Relaxed structures: Cd2Zn5S6Se

One point defect at a time was put into Cd2Zn5S6Se: S vacancy (site 1 of 6); Cd-on-Zn antisite (site 1 of 5); Zn vacancy (site 2 of 5). The perfect cell has 42 atoms. Its lattice was held, and the atoms relaxed.

Cd2Zn5S6Se (R3m), relaxed in r2SCAN:
{"group": "R3m", "cell": {"a": 3.913, "c": 68.225}, "sites": [["Cd", "3a", 0, 0, 0.4253], ["Cd", "3a", 0, 0, 0.5718], ["S", "3a", 0, 0, 0.2538], ["S", "3a", 0, 0, 0.3884], ["S", "3a", 0, 0, 0.5347], ["S", "3a", 0, 0, 0.6767], ["S", "3a", 0, 0, 0.8231], ["S", "3a", 0, 0, 0.9652], ["Se", "3a", 0, 0, 0.11], ["Zn", "3a", 0, 0, 0.1458], ["Zn", "3a", 0, 0, 0.2879], ["Zn", "3a", 0, 0, 0.7109], ["Zn", "3a", 0, 0, 0.8572], ["Zn", "3a", 0, 0, 0.9993]]}

Cd2Zn5S6Se (R3m), relaxed in PBEsol:
{"group": "R3m", "cell": {"a": 3.887, "c": 67.715}, "sites": [["Cd", "3a", 0, 0, 0.4283], ["Cd", "3a", 0, 0, 0.5748], ["S", "3a", 0, 0, 0.0349], ["S", "3a", 0, 0, 0.177], ["S", "3a", 0, 0, 0.3233], ["S", "3a", 0, 0, 0.4653], ["S", "3a", 0, 0, 0.6116], ["S", "3a", 0, 0, 0.7463], ["Se", "3a", 0, 0, 0.89], ["Zn", "3a", 0, 0, 0.0007], ["Zn", "3a", 0, 0, 0.1427], ["Zn", "3a", 0, 0, 0.289], ["Zn", "3a", 0, 0, 0.7122], ["Zn", "3a", 0, 0, 0.8542]]}

Cd2Zn5S6Se (R3m), relaxed in r2SCAN+D3(BJ):
{"group": "R3m", "cell": {"a": 3.891, "c": 67.918}, "sites": [["Cd", "3a", 0, 0, 0.4283], ["Cd", "3a", 0, 0, 0.5748], ["S", "3a", 0, 0, 0.0348], ["S", "3a", 0, 0, 0.1769], ["S", "3a", 0, 0, 0.3233], ["S", "3a", 0, 0, 0.4653], ["S", "3a", 0, 0, 0.6117], ["S", "3a", 0, 0, 0.7461], ["Se", "3a", 0, 0, 0.8899], ["Zn", "3a", 0, 0, 0.0006], ["Zn", "3a", 0, 0, 0.1428], ["Zn", "3a", 0, 0, 0.2891], ["Zn", "3a", 0, 0, 0.7121], ["Zn", "3a", 0, 0, 0.8542]]}

A neutral S vacancy (site 1 of 6) in Cd2Zn5S6Se (R3m), 42-atom cell, relaxed in r2SCAN:
41
Lattice="-5.8698 -3.389 0 5.8698 -3.389 0 1.9566 1.1297 22.7416" pbc="T T T"
S -1.815 -5.489 0.548
S -3.705 -2.216 0.548
S 0.119 -2.19 0.635
Zn -3.757 -2.215 2.898
Zn 4.03 -2.147 2.898
Zn 0.092 -2.206 2.962
S 0.134 -4.471 3.688
S 4.022 -4.426 3.688
S 2.064 -1.068 3.7
Cd 0.055 -4.502 6.223
Cd 3.955 -4.48 6.223
Cd 2.007 -1.1 6.234
Se -1.904 -3.359 7.48
Se 1.996 -3.362 7.496
Se 0.043 0.021 7.496
Zn -1.969 -3.396 9.932
Zn 1.942 -3.394 9.946
Zn -0.011 -0.01 9.946
S 1.944 -5.654 10.698
S -0.023 -2.273 10.708
S 3.902 -2.267 10.698
Zn 1.914 -5.656 13.039
Zn 3.885 -2.292 13.039
Zn -0.064 -2.296 13.052
S -0.041 -4.557 13.846
S 3.86 -4.535 13.846
S 1.905 -1.159 13.758
Cd 1.786 -1.228 16.261
Cd -0.055 -4.662 16.412
Cd 3.762 -4.495 16.412
S -2.077 -3.459 17.283
S 1.792 -3.395 17.519
S -0.087 -0.14 17.519
Zn 3.405 -0.293 19.496
Zn 1.657 -3.145 19.9
Zn 0.061 -0.381 19.9
S 1.864 -5.623 20.381
S 3.889 -2.352 20.381
Zn 0.234 -2.124 22.167
Zn -3.768 -2.191 22.707
Zn 4.045 -2.168 22.707

A neutral S vacancy (site 1 of 6) in Cd2Zn5S6Se (R3m), 42-atom cell, relaxed in PBEsol:
41
Lattice="-5.8299 -3.3659 0 5.8299 -3.3659 0 1.9433 1.122 22.5715" pbc="T T T"
S -1.798 -5.444 0.537
S -3.671 -2.201 0.537
S 0.12 -2.175 0.625
Zn -3.732 -2.199 2.877
Zn 0.092 -2.191 2.942
Zn 4.003 -2.132 2.877
S 0.135 -4.441 3.658
S 3.995 -4.394 3.658
S 2.05 -1.061 3.67
Cd 0.06 -4.471 6.17
Cd 3.932 -4.444 6.17
Cd 1.998 -1.09 6.18
Se -1.886 -3.333 7.418
Se 1.986 -3.336 7.437
Se 0.047 0.022 7.437
Zn -1.957 -3.374 9.859
Zn 1.927 -3.371 9.876
Zn -0.013 -0.011 9.876
S 1.93 -5.617 10.619
S -0.025 -2.258 10.63
S 3.874 -2.252 10.619
Zn 1.899 -5.62 12.95
Zn 3.856 -2.277 12.95
Zn -0.068 -2.283 12.965
S -0.043 -4.528 13.749
S 3.83 -4.505 13.749
S 1.889 -1.153 13.662
Cd 1.774 -1.22 16.145
Cd -0.053 -4.632 16.292
Cd 3.736 -4.462 16.292
S -2.062 -3.435 17.144
S 1.778 -3.372 17.39
S -0.088 -0.14 17.39
Zn 3.377 -0.294 19.348
Zn 1.632 -3.11 19.757
Zn 0.066 -0.398 19.757
S 1.839 -5.577 20.221
S 3.862 -2.35 20.221
Zn 0.235 -2.109 22.006
Zn -3.737 -2.173 22.53
Zn 4.023 -2.15 22.53

A neutral S vacancy (site 1 of 6) in Cd2Zn5S6Se (R3m), 42-atom cell, relaxed in r2SCAN+D3(BJ):
41
Lattice="-5.8363 -3.3696 0 5.8363 -3.3696 0 1.9454 1.1232 22.6392" pbc="T T T"
S -1.806 -5.452 0.54
S -3.68 -2.208 0.54
S 0.112 -2.182 0.627
Zn -3.735 -2.203 2.88
Zn 0.091 -2.194 2.944
Zn 4.006 -2.133 2.88
S 0.136 -4.447 3.666
S 3.999 -4.398 3.666
S 2.051 -1.062 3.679
Cd 0.055 -4.478 6.187
Cd 3.931 -4.453 6.187
Cd 1.994 -1.095 6.199
Se -1.893 -3.34 7.448
Se 1.984 -3.343 7.467
Se 0.042 0.02 7.467
Zn -1.958 -3.377 9.887
Zn 1.931 -3.374 9.904
Zn -0.011 -0.011 9.904
S 1.934 -5.622 10.652
S -0.023 -2.26 10.663
S 3.88 -2.254 10.652
Zn 1.906 -5.622 12.982
Zn -0.063 -2.283 12.997
Zn 3.866 -2.277 12.982
S 1.897 -1.151 13.697
S -0.038 -4.53 13.787
S 3.84 -4.507 13.787
Cd 1.778 -1.22 16.188
Cd -0.049 -4.639 16.339
Cd 3.74 -4.462 16.339
S -2.06 -3.436 17.207
S 1.781 -3.372 17.452
S -0.084 -0.141 17.452
Zn 3.402 -0.282 19.416
Zn 1.625 -3.114 19.821
Zn 0.061 -0.405 19.821
S 1.848 -5.587 20.286
S 3.867 -2.345 20.286
Zn 0.224 -2.117 22.057
Zn -3.746 -2.179 22.601
Zn 4.022 -2.155 22.601

A neutral Cd-on-Zn antisite (site 1 of 5) in Cd2Zn5S6Se (R3m), 42-atom cell, relaxed in r2SCAN:
42
Lattice="-5.8698 -3.389 0 5.8698 -3.389 0 1.9566 1.1297 22.7416" pbc="T T T"
S 0 -2.402 0.75
S -3.789 -2.188 0.75
S 3.79 -2.188 0.75
Zn 0 -2.286 3.07
Zn -3.89 -2.246 3.07
Zn 3.89 -2.246 3.07
S 0 -4.54 3.792
S -1.938 -1.119 3.792
S 1.938 -1.119 3.792
Cd 0 -4.527 6.304
Cd -1.95 -1.126 6.304
Cd 1.95 -1.125 6.304
Se -1.956 -3.389 7.52
Se 1.957 -3.389 7.52
Se 0 0 7.539
Zn -1.956 -3.389 9.952
Zn 1.957 -3.388 9.952
Zn -0.001 0 9.966
S -3.912 -2.258 10.664
S 0 -2.261 10.669
S 3.912 -2.258 10.669
Zn -3.912 -2.259 12.988
Zn 0 -2.261 12.994
Zn 3.912 -2.259 12.994
S 0.002 -4.52 13.717
S -1.958 -1.13 13.717
S 1.956 -1.127 13.717
Cd 0.012 -4.526 16.238
Cd -1.969 -1.137 16.238
Cd 1.956 -1.115 16.238
S -1.943 -3.397 17.274
S 1.957 -3.373 17.274
S -0.014 -0.008 17.274
Zn -1.94 -3.399 19.59
Zn 1.957 -3.369 19.59
Zn -0.017 -0.01 19.59
S -3.913 -2.259 20.207
S 0 -2.259 20.352
S 3.913 -2.259 20.352
Cd -3.913 -2.259 22.715
Zn 0 -2.259 22.686
Zn 3.913 -2.259 22.686

A neutral Cd-on-Zn antisite (site 1 of 5) in Cd2Zn5S6Se (R3m), 42-atom cell, relaxed in PBEsol:
42
Lattice="-5.8299 -3.3659 0 5.8299 -3.3659 0 1.9433 1.122 22.5715" pbc="T T T"
S 0 -2.381 0.743
S -3.768 -2.175 0.743
S 3.768 -2.176 0.743
Zn 0 -2.268 3.052
Zn -3.866 -2.232 3.052
Zn 3.866 -2.232 3.052
S 0 -4.508 3.765
S -1.926 -1.112 3.765
S 1.926 -1.112 3.765
Cd 0.001 -4.496 6.252
Cd -1.936 -1.118 6.252
Cd 1.937 -1.117 6.252
Se -1.943 -3.366 7.461
Se 1.944 -3.365 7.461
Se 0 0 7.48
Zn -1.942 -3.366 9.881
Zn 1.944 -3.365 9.881
Zn -0.001 0 9.895
S -3.885 -2.243 10.585
S 0 -2.246 10.59
S 3.885 -2.243 10.59
Zn -3.885 -2.243 12.897
Zn 0 -2.245 12.904
Zn 3.886 -2.243 12.904
S 0.002 -4.49 13.618
S -1.944 -1.123 13.618
S 1.943 -1.119 13.618
Cd 0.012 -4.495 16.116
Cd -1.955 -1.129 16.116
Cd 1.943 -1.108 16.116
S -1.93 -3.374 17.139
S 1.943 -3.35 17.139
S -0.014 -0.008 17.14
Zn -1.926 -3.376 19.443
Zn 1.943 -3.346 19.443
Zn -0.018 -0.01 19.443
S -3.887 -2.244 20.053
S 0 -2.244 20.196
S 3.886 -2.244 20.196
Cd -3.887 -2.244 22.541
Zn 0 -2.244 22.516
Zn 3.886 -2.244 22.516

A neutral Cd-on-Zn antisite (site 1 of 5) in Cd2Zn5S6Se (R3m), 42-atom cell, relaxed in r2SCAN+D3(BJ):
42
Lattice="-5.8363 -3.3696 0 5.8363 -3.3696 0 1.9454 1.1232 22.6392" pbc="T T T"
S 0 -2.39 0.747
S -3.767 -2.175 0.747
S 3.767 -2.175 0.747
Zn 0 -2.273 3.056
Zn -3.868 -2.233 3.056
Zn 3.868 -2.233 3.056
S 0 -4.514 3.773
S -1.927 -1.113 3.773
S 1.927 -1.112 3.773
Cd 0 -4.501 6.27
Cd -1.938 -1.119 6.27
Cd 1.938 -1.119 6.27
Se -1.945 -3.37 7.49
Se 1.946 -3.369 7.49
Se 0 0 7.51
Zn -1.945 -3.37 9.909
Zn 1.945 -3.369 9.909
Zn -0.001 0 9.924
S -3.889 -2.245 10.616
S 0 -2.249 10.621
S 3.889 -2.245 10.621
Zn -3.89 -2.246 12.929
Zn 0 -2.248 12.936
Zn 3.89 -2.246 12.936
S 0.002 -4.495 13.654
S -1.947 -1.124 13.654
S 1.945 -1.12 13.654
Cd 0.013 -4.501 16.161
Cd -1.959 -1.131 16.161
Cd 1.945 -1.108 16.161
S -1.931 -3.378 17.199
S 1.945 -3.352 17.199
S -0.015 -0.009 17.2
Zn -1.928 -3.38 19.504
Zn 1.945 -3.349 19.504
Zn -0.018 -0.01 19.505
S -3.891 -2.246 20.117
S 0 -2.247 20.261
S 3.891 -2.246 20.261
Cd -3.891 -2.246 22.613
Zn 0 -2.246 22.582
Zn 3.891 -2.246 22.582

A neutral Zn vacancy (site 2 of 5) in Cd2Zn5S6Se (R3m), 42-atom cell, spin-polarized, relaxed in r2SCAN:
41
Lattice="-5.8698 -3.389 0 5.8698 -3.389 0 1.9566 1.1297 22.7416" pbc="T T T"
S -3.903 -2.253 0.664
S -0.01 -2.253 0.664
S 3.913 -2.271 0.664
Zn -3.909 -2.257 2.966
Zn -0.003 -2.257 2.966
Zn 3.913 -2.263 2.966
S 0 -4.519 3.74
S 1.957 -1.129 3.74
S -1.956 -1.13 3.752
Cd 0 -4.519 6.235
Cd -1.956 -1.129 6.247
Cd 1.956 -1.129 6.235
Se -1.957 -3.392 7.515
Se 1.954 -3.387 7.515
Se 0.003 0.002 7.518
Zn -1.957 -3.39 9.993
Zn 1.956 -3.389 9.993
Zn 0 0 9.997
S -3.912 -2.259 10.685
S -0.001 -2.261 10.685
S 3.912 -2.259 10.685
Zn -3.913 -2.259 13.054
Zn 0 -2.259 13.054
Zn 3.913 -2.259 13.054
S 0 -4.522 13.756
S -1.954 -1.128 13.756
S 1.954 -1.128 13.756
Cd 0 -4.642 16.33
Cd -1.849 -1.068 16.329
Cd 1.849 -1.068 16.33
S -1.957 -3.389 17.264
S 1.957 -3.389 17.264
S 0 0 17.544
Zn -1.957 -3.388 19.609
Zn 1.957 -3.389 19.609
S 0 -2.351 20.335
S -3.835 -2.214 20.335
S 3.834 -2.213 20.335
Zn -3.908 -2.256 22.617
Zn 0 -2.265 22.617
Zn 3.908 -2.256 22.617

A neutral Zn vacancy (site 2 of 5) in Cd2Zn5S6Se (R3m), 42-atom cell, spin-polarized, relaxed in PBEsol (doubtful):
41
Lattice="-5.8299 -3.3659 0 5.8299 -3.3659 0 1.9433 1.122 22.5715" pbc="T T T"
S 3.886 -2.254 0.636
S -3.88 -2.24 0.635
S -0.009 -2.24 0.636
Zn -3.885 -2.243 2.926
Zn -0.003 -2.243 2.926
Zn 3.886 -2.247 2.926
S -0.001 -4.488 3.702
S -1.944 -1.122 3.71
S 1.942 -1.122 3.702
Cd 0 -4.489 6.176
Cd -1.942 -1.121 6.184
Cd 1.942 -1.121 6.176
Se -1.943 -3.368 7.457
Se 1.942 -3.365 7.457
Se 0.002 0.001 7.461
Zn -1.943 -3.366 9.925
Zn 1.943 -3.366 9.925
Zn 0 0 9.931
S -3.885 -2.243 10.619
S 0 -2.246 10.619
S 3.885 -2.243 10.619
Zn -3.885 -2.243 12.979
Zn 0 -2.245 12.979
Zn 3.886 -2.243 12.979
S 0 -4.493 13.68
S -1.938 -1.119 13.68
S 1.939 -1.119 13.68
Cd 0.001 -4.619 16.235
Cd -1.828 -1.056 16.236
Cd 1.83 -1.055 16.235
S -1.942 -3.365 17.143
S 1.944 -3.365 17.143
S 0.001 0.001 17.472
Zn -1.943 -3.366 19.493
Zn 1.944 -3.366 19.493
S 0 -2.283 20.141
S -3.853 -2.224 20.14
S 3.853 -2.224 20.141
Zn -0.001 -2.25 22.414
Zn -3.883 -2.242 22.414
Zn 3.88 -2.241 22.414

A neutral Zn vacancy (site 2 of 5) in Cd2Zn5S6Se (R3m), 42-atom cell, spin-polarized, relaxed in r2SCAN+D3(BJ):
41
Lattice="-5.8363 -3.3696 0 5.8363 -3.3696 0 1.9454 1.1232 22.6392" pbc="T T T"
S 3.891 -2.255 0.652
S -3.883 -2.242 0.652
S -0.007 -2.242 0.652
Zn -3.888 -2.245 2.944
Zn -0.003 -2.245 2.944
Zn 3.891 -2.249 2.944
S 0 -4.493 3.719
S -1.945 -1.123 3.728
S 1.945 -1.123 3.719
Cd 0 -4.494 6.201
Cd -1.944 -1.123 6.21
Cd 1.944 -1.122 6.201
Se -1.945 -3.372 7.487
Se 1.943 -3.368 7.487
Se 0.002 0.001 7.491
Zn -1.946 -3.37 9.953
Zn 1.945 -3.37 9.953
Zn 0 0 9.959
S -3.889 -2.245 10.644
S 0 -2.248 10.644
S 3.889 -2.246 10.644
Zn -3.89 -2.246 13.003
Zn 0 -2.248 13.003
Zn 3.89 -2.246 13.003
S 0 -4.498 13.704
S -1.941 -1.121 13.704
S 1.941 -1.121 13.704
Cd 0 -4.632 16.264
Cd -1.825 -1.053 16.263
Cd 1.825 -1.054 16.264
S -1.945 -3.369 17.184
S 1.946 -3.37 17.184
S 0 0 17.521
Zn -1.945 -3.369 19.521
Zn 1.946 -3.37 19.521
S 0 -2.309 20.227
S -3.837 -2.216 20.227
S 3.837 -2.215 20.227
Zn -3.889 -2.245 22.501
Zn 0 -2.249 22.501
Zn 3.889 -2.245 22.501
